Relaxed structures: Ga5PAs4

One point defect at a time was put into Ga5PAs4: Ga vacancy (site 4 of 5); P-on-As antisite (site 4 of 4). The perfect cell has 30 atoms. Its lattice was held, and the atoms relaxed.

Ga5PAs4 (Cm), relaxed in PBEsol (VASP):
{"group": "Cm", "cell": {"a": 6.879, "b": 3.971, "c": 16.368, "beta": 98.05}, "sites": [["As", "2a", 0.0498, 0.5, 0.6489], ["As", "2a", 0.1489, 0, 0.4467], ["As", "2a", 0.3511, 0, 0.0535], ["As", "2a", 0.4503, 0.5, 0.8512], ["Ga", "2a", 0.0007, 0, 0.0022], ["Ga", "2a", 0.0999, 0.5, 0.7999], ["Ga", "2a", 0.1993, 0, 0.5976], ["Ga", "2a", 0.2984, 0.5, 0.3952], ["Ga", "2a", 0.4016, 0, 0.2047], ["P", "2a", 0.25, 0.5, 0.2499]]}

Ga5PAs4 (Cm), relaxed in LDA (GPAW):
{"group": "Cm", "cell": {"a": 6.85, "b": 3.955, "c": 16.299, "beta": 98.05}, "sites": [["As", "2a", 0.0498, 0.5, 0.649], ["As", "2a", 0.1489, 0, 0.447], ["As", "2a", 0.3511, 0, 0.0532], ["As", "2a", 0.4503, 0.5, 0.8511], ["Ga", "2a", 0.0007, 0, 0.002], ["Ga", "2a", 0.0999, 0.5, 0.8], ["Ga", "2a", 0.1994, 0, 0.5979], ["Ga", "2a", 0.2985, 0.5, 0.3958], ["Ga", "2a", 0.4014, 0, 0.2042], ["P", "2a", 0.2499, 0.5, 0.2498]]}

A neutral Ga vacancy (site 4 of 5) in Ga5PAs4 (Cm), 30-atom cell, relaxed in PBEsol (VASP):
29
Lattice="-5.957 3.4393 0 5.957 3.4393 0 -1.9857 -1.1464 -16.207" pbc="T T T"
Ga -3.97 2.294 -16.152
Ga 0.003 2.293 -16.136
Ga 3.973 2.295 -16.136
As -1.987 1.158 -15.3
As -3.962 4.579 -15.3
As -0.003 4.584 -15.301
Ga -1.981 1.205 -12.797
Ga -3.918 4.561 -12.797
Ga -0.039 4.563 -12.803
P 0.005 0.003 -12.128
P 1.991 3.442 -12.128
P -1.975 3.445 -11.956
Ga -5.956 3.438 -9.745
Ga 1.985 3.441 -9.745
As -3.732 2.431 -9.066
As -0.245 2.434 -9.077
As -1.986 5.45 -9.077
Ga -3.967 2.295 -6.62
Ga -0.018 2.298 -6.625
Ga -1.99 5.714 -6.625
As -1.991 1.139 -5.74
As 1.977 1.145 -5.74
As -0.005 4.583 -5.733
Ga -1.986 1.136 -3.27
Ga 1.977 1.151 -3.27
Ga 0.006 4.589 -3.262
As -0.002 0.002 -2.407
As -1.99 3.437 -2.429
As 1.987 3.437 -2.407

A neutral Ga vacancy (site 4 of 5) in Ga5PAs4 (Cm), 30-atom cell, relaxed in LDA (GPAW):
29
Lattice="-5.9325 3.4251 0 5.9325 3.4251 0 -1.9775 -1.1417 -16.1378" pbc="T T T"
Ga -3.954 2.284 -16.085
Ga 0.004 2.284 -16.069
Ga 3.957 2.287 -16.069
As -1.978 1.155 -15.234
As -3.944 4.559 -15.234
As -0.003 4.565 -15.235
Ga -0.04 4.544 -12.751
Ga -1.972 1.202 -12.745
Ga -3.9 4.541 -12.745
P 0.005 0.003 -12.075
P 1.983 3.428 -12.075
P -1.967 3.431 -11.879
Ga -5.932 3.423 -9.693
Ga 1.976 3.426 -9.693
As -3.713 2.423 -9.031
As -0.25 2.426 -9.043
As -1.979 5.421 -9.043
Ga -3.949 2.287 -6.594
Ga -0.021 2.29 -6.6
Ga -1.982 5.688 -6.6
As -1.983 1.133 -5.718
As 1.967 1.141 -5.718
As -0.004 4.565 -5.711
Ga -1.977 1.132 -3.26
Ga 1.969 1.147 -3.26
Ga 0.007 4.571 -3.251
As -0.001 0.003 -2.397
As -1.981 3.423 -2.419
As 1.979 3.423 -2.397

A neutral P-on-As antisite (site 4 of 4) in Ga5PAs4 (Cm), 30-atom cell, relaxed in PBEsol (VASP):
30
Lattice="-5.957 3.4393 0 5.957 3.4393 0 -1.9857 -1.1464 -16.207" pbc="T T T"
Ga -1.986 -1.085 -16.143
Ga -3.919 2.262 -16.143
Ga -0.053 2.262 -16.143
P -1.986 1.146 -15.336
As 1.986 1.146 -15.345
As 0 4.586 -15.345
Ga -1.986 1.146 -12.952
Ga 1.986 1.146 -12.896
Ga 0 4.586 -12.896
P -0.007 0.004 -12.176
P -1.985 3.431 -12.176
P 1.992 3.443 -12.176
Ga -0.007 0.005 -9.815
Ga -1.984 3.431 -9.815
Ga 1.991 3.442 -9.815
As -3.976 2.296 -8.976
As 0.005 2.296 -8.969
As -1.986 5.727 -8.976
Ga -3.972 2.294 -6.526
Ga 0.002 2.294 -6.514
Ga -1.985 5.731 -6.526
As -1.989 1.145 -5.687
As -3.968 4.584 -5.682
As 0 4.59 -5.682
Ga -1.988 1.145 -3.232
Ga -3.969 4.584 -3.228
Ga 0 4.589 -3.228
As -0.001 0.008 -2.391
As -1.979 3.435 -2.391
As 1.98 3.436 -2.391

A neutral P-on-As antisite (site 4 of 4) in Ga5PAs4 (Cm), 30-atom cell, relaxed in LDA (GPAW):
30
Lattice="-5.9325 3.4251 0 5.9325 3.4251 0 -1.9775 -1.1417 -16.1378" pbc="T T T"
Ga -1.978 -1.088 -16.081
Ga -3.909 2.256 -16.081
Ga -0.046 2.257 -16.08
P -1.978 1.142 -15.277
As 1.977 1.141 -15.284
As 0 4.567 -15.284
Ga -1.978 1.142 -12.898
Ga 1.978 1.142 -12.848
Ga 0 4.567 -12.848
P -0.006 0.004 -12.124
P -1.977 3.418 -12.124
P 1.984 3.429 -12.124
Ga -0.006 0.005 -9.763
Ga -1.976 3.418 -9.763
Ga 1.983 3.428 -9.763
As -3.959 2.286 -8.931
As 0.004 2.286 -8.926
As -1.977 5.704 -8.931
Ga -3.957 2.284 -6.493
Ga 0 2.284 -6.484
Ga -1.978 5.707 -6.493
As -1.981 1.14 -5.66
As -3.953 4.565 -5.656
As -0.001 4.569 -5.656
Ga -1.979 1.141 -3.219
Ga -3.952 4.566 -3.216
Ga 0.001 4.57 -3.216
As 0 0.007 -2.384
As -1.971 3.422 -2.384
As 1.973 3.422 -2.384
